Nb10Sn4GaSi (I422)

This crystal was modelled from Nb5Sn2Si (I4/mcm) by replacing 50% of the Si by Ga in an ordered pattern.

PBE: plane-wave DFT, gave the structure
SevenNet-l3i5: machine-learned potential, relaxed for itself
r2SCAN: meta-GGA DFT, relaxed for itself

Computing times, on virtual CPUs of a shared Intel Xeon (Granite Rapids) server
Method | k-points | One run
PBE | 6×6×6 | 4.2 min on 1 CPU
r2SCAN | 6×6×6 | 2.4 min on 1 CPU
SevenNet-l3i5 | n/a | under 1 s on 1 CPU
One run is the wall time to compute the 16-atom cell from scratch, at fixed geometry with those k-points, plus any analysis of its bands, orbitals and charges, which differs between methods.

PBE: This metal's shear constants change too much with the k-mesh or smearing to give. The density of states is a broadened average over interpolated bands, and can be 20% or more from the value at the Fermi level itself. The k-mesh alone can make changes of about 3% in the density of states, so its trend here is hardly resolved.

The crystal is tetragonal (I422). Its primitive cell in extended XYZ format, in Å:
16
Lattice="-5.3397 5.3397 2.5837 5.3397 -5.3397 2.5837 5.3397 5.3397 -2.5837" pbc="T T T"
Ga 0 0 1.292
Si 0 0 3.876
Nb 2.29 0.753 -0.023
Nb 4.587 3.05 0.023
Nb 3.05 4.587 2.561
Nb 5.34 0 1.292
Nb 4.587 -3.05 2.561
Nb 0.753 8.389 -0.023
Nb 0 5.34 1.292
Nb 3.05 6.093 0.023
Nb 0.753 2.29 2.606
Nb 2.29 -0.753 2.606
Sn 1.802 3.538 0
Sn -1.802 3.538 2.584
Sn 3.538 1.802 2.584
Sn 7.142 1.802 0

Property | PBE | SevenNet-l3i5 | r2SCAN
Formation energy (eV/atom) | −0.293 | −0.292 | −0.351
Volume per atom (Å³) | 18.42 | 18.56 | 18.21
Bulk modulus (GPa) | 160 | 163 | n/a
Density of states within 0.4 eV of E_F (states/eV per atom) | 0.63 | n/a | 0.57

It has no band gap in PBE, and the states at the Fermi level are mainly Nb d.

At 0 K, SevenNet-l3i5 finds no imaginary vibration at the zone centre.